Crystal record: Cd4ZnO5 (R3m)

The starting structure is a calculated one from the Alexandria database (agm006125170).

The geometry is from r2SCAN (VASP, 520 eV cutoff) under symmetry constraints. Single-point runs followed with the hybrid HSE06 (VASP). Values from PBEsol (VASP) and the machine-learned potential MACE-MPA-0 follow a separate relaxation.

Computing times, on virtual CPUs of a shared Intel Xeon server
Method | k-points | One run
r2SCAN (VASP) | 9×9×9 | 3.7 min on 12 CPUs
PBEsol (VASP) | 9×9×9 | 4.3 min on 2 CPUs
SCAN (VASP) | 9×9×9 | 16 min on 8 CPUs
HSE06 (VASP) | 5×5×5 | 37 min on 16 CPUs
MACE-MPA-0 | n/a | under 1 s on 1 CPU
One run is the wall time to compute the 10-atom cell from scratch, at fixed geometry with those k-points, plus any analysis of its bands, orbitals and charges, which differs between methods.

Optical values are for the mean permittivity over polarisations, from direct transitions, broadened by 0.1 eV or more, and lack excitons, local fields and phonons. They have a k-mesh of their own (12×12×12), which can leave them a few per cent off. For HSE06 they come from the transitions of r2SCAN, all moved by the difference between the direct gaps, which can jump by a few tenths of an eV where that gap changes its k-point or its bands. The onset of absorption is not the band gap. In tests on known crystals, it was typically 23% too low in PBEsol and 8% too low in r2SCAN, but 9% too high with the hybrid HSE06. In tests on known crystals, the index and extinction at 193 nm were typically 0.1 off, and at times 0.6. A method whose gap is too narrow can find absorption in a crystal that is really transparent at that wavelength. A review of the runs doubts the onset of strong absorption (10 per μm) from HSE06 (VASP), as the result may have an error that comes from the set-up or the analysis.

Property | r2SCAN | HSE06 | PBEsol | MACE-MPA-0
Band gap (eV) | 0.11 | 1.08 | 0.00 | n/a
Formation energy (eV/atom) | −1.231 | n/a | −1.075 | −1.193
Volume per atom (Å³) | 15.52 | n/a | 15.36 | 16.05
Onset of strong absorption (10 per μm), in eV | 1.83 | 1.50 | n/a | n/a
Reflectance at 589 nm (%) | 13.7 | 15.7 | 15.3 | n/a
Refractive index at 589 nm | 2.00 | 2.12 | 2.05 | n/a
Extinction coefficient at 193 nm | 0.57 | 0.54 | 0.69 | n/a

The r2SCAN gap is so narrow that the bands may be crossed or inverted. AK13 in the program VASP disagrees on the onset of strong absorption (10 per μm), giving 2.58 eV.

At 0 K, MACE-MPA-0 finds no imaginary vibration in a supercell of 40 atoms.

The crystal is trigonal (R3m). Its primitive cell in POSCAR format:
Cd4ZnO5
1.0
-3.5028 0 0
1.7514 -3.0335 0
1.7514 1.0112 14.6084
O Zn Cd
5 1 4
Direct
0.8998 0.9499 0.8496
0.5098 0.7549 0.2646
0.0937 0.5468 0.6405
0.7047 0.3524 0.0571
0.3142 0.1571 0.4713
0.4027 0.2014 0.6041
0.9996 0.9998 0.9994
0.6096 0.8048 0.4144
0.1945 0.5972 0.7917
0.8046 0.4023 0.2069

Zn has 4 O at 1.94 to 2.09 Å; Cd has 4 O at 2.19 to 2.21 Å.